Relaxed structures: Y3FeAg

Films of Y3FeAg with (010) faces were cut to different thicknesses. Each has the bulk's composition, and bare surfaces. Indices refer to the conventional cell of the ordered crystal (P21/m). The in-plane lattice was held at the bulk's, and all atoms relaxed.

Y3FeAg (P21/m), relaxed in PBEsol:
{"group": "P2_1/m", "cell": {"a": 8.157, "b": 3.782, "c": 8.218, "beta": 110.76}, "sites": [["Ag", "2e", 0.1443, 0.75, 0.7921], ["Fe", "2e", 0.4579, 0.25, 0.4442], ["Y", "2e", 0.162, 0.75, 0.419], ["Y", "2e", 0.1916, 0.25, 0.0808], ["Y", "2e", 0.4345, 0.25, 0.7781]]}

The (010) surface of Y3FeAg (P21/m), 3.8 Å film, relaxed in r2SCAN:
10
Lattice="8.3334 -0.0868 0 -3.0154 7.8779 0 0 0 14.8913" pbc="T T F"
Y 4.558 6.666 6.194
Y 3.346 1.564 6.496
Y 0.243 3.725 6.5
Fe 3.14 4.604 6.841
Ag 6.354 1.294 7.439
Ag -1.036 6.497 7.452
Fe 2.178 3.188 8.05
Y 5.075 4.066 8.392
Y 1.972 6.228 8.395
Y 0.76 1.125 8.697

The (010) surface of Y3FeAg (P21/m), 3.8 Å film, relaxed in PBEsol:
10
Lattice="8.2176 0.002 0 -2.8923 7.6269 0 0 0 14.8913" pbc="T T F"
Y 4.572 6.554 6.185
Y 3.325 1.509 6.51
Y 0.265 3.616 6.507
Fe 3.154 4.516 6.829
Ag 6.278 1.337 7.449
Ag -0.952 6.291 7.442
Fe 2.171 3.113 8.062
Y 5.061 4.013 8.384
Y 2 6.12 8.381
Y 0.753 1.075 8.706

The (010) surface of Y3FeAg (P21/m), 5.7 Å film, relaxed in r2SCAN:
15
Lattice="8.3334 -0.0868 0 -3.0154 7.8779 0 0 0 16.7826" pbc="T T F"
Y 4.6 5.977 6.256
Ag 6.313 1.164 6.44
Y 3.181 1.785 6.556
Y 0.451 4.286 6.614
Fe 3.196 4.519 7.246
Y 0.191 1.023 8.391
Fe 1.923 3.08 8.391
Y 5.591 3.456 8.391
Ag -1.135 6.275 8.391
Y 2.073 6.915 8.391
Fe 3.196 4.519 9.536
Y 3.181 1.785 10.227
Y 0.451 4.286 10.168
Ag 6.313 1.164 10.343
Y 4.6 5.977 10.527

The (010) surface of Y3FeAg (P21/m), 5.7 Å film, relaxed in PBEsol:
15
Lattice="8.2176 0.002 0 -2.8923 7.6269 0 0 0 16.7826" pbc="T T F"
Y 4.635 5.871 6.253
Ag 6.239 1.202 6.424
Y 3.139 1.719 6.576
Y 0.457 4.181 6.619
Fe 3.223 4.432 7.233
Y 0.179 0.999 8.391
Fe 1.907 3.039 8.391
Y 5.54 3.391 8.391
Ag -1.058 6.111 8.391
Y 2.144 6.749 8.391
Fe 3.223 4.432 9.55
Y 3.139 1.719 10.206
Y 0.457 4.181 10.164
Ag 6.239 1.202 10.359
Y 4.635 5.871 10.529

The (010) surface of Y3FeAg (P21/m), 7.6 Å film, relaxed in r2SCAN:
20
Lattice="8.3334 -0.0868 0 -3.0154 7.8779 0 0 0 18.6739" pbc="T T F"
Ag 6.352 1.264 6.377
Y 4.859 6.129 6.435
Y 2.93 1.316 6.625
Y 0.77 4.389 6.663
Ag -0.898 6.563 7.932
Fe 3.313 4.875 8.024
Fe 2.172 3.005 8.434
Y 2.273 7.128 8.445
Y 5.209 3.192 8.511
Y 0.093 1.519 8.575
Y 5.225 6.273 10.099
Y 3.045 0.663 10.229
Y 0.109 4.599 10.163
Fe 3.146 4.786 10.24
Fe 2.005 2.916 10.649
Ag 6.216 1.228 10.742
Y 4.548 3.403 12.011
Y 2.387 6.475 12.049
Y 0.459 1.662 12.239
Ag -1.034 6.527 12.297

The (010) surface of Y3FeAg (P21/m), 7.6 Å film, relaxed in PBEsol:
20
Lattice="8.2176 0.002 0 -2.8923 7.6269 0 0 0 18.6739" pbc="T T F"
Ag 6.325 1.273 6.438
Y 4.872 5.964 6.401
Y 3.038 1.629 6.716
Y 0.593 4.23 6.691
Fe 3.293 4.482 7.543
Ag -0.833 6.521 7.946
Y 2.315 6.76 8.427
Y 5.337 3.205 8.518
Y 0.115 1.381 8.594
Fe 2.044 3.123 8.681
Fe 3.282 4.506 9.993
Y 5.211 6.248 10.08
Y 3.01 0.869 10.247
Y -0.011 4.424 10.156
Ag 6.158 1.108 10.728
Fe 2.032 3.147 11.131
Y 4.732 3.399 11.983
Y 2.287 6 11.958
Ag -0.999 6.356 12.236
Y 0.453 1.665 12.273
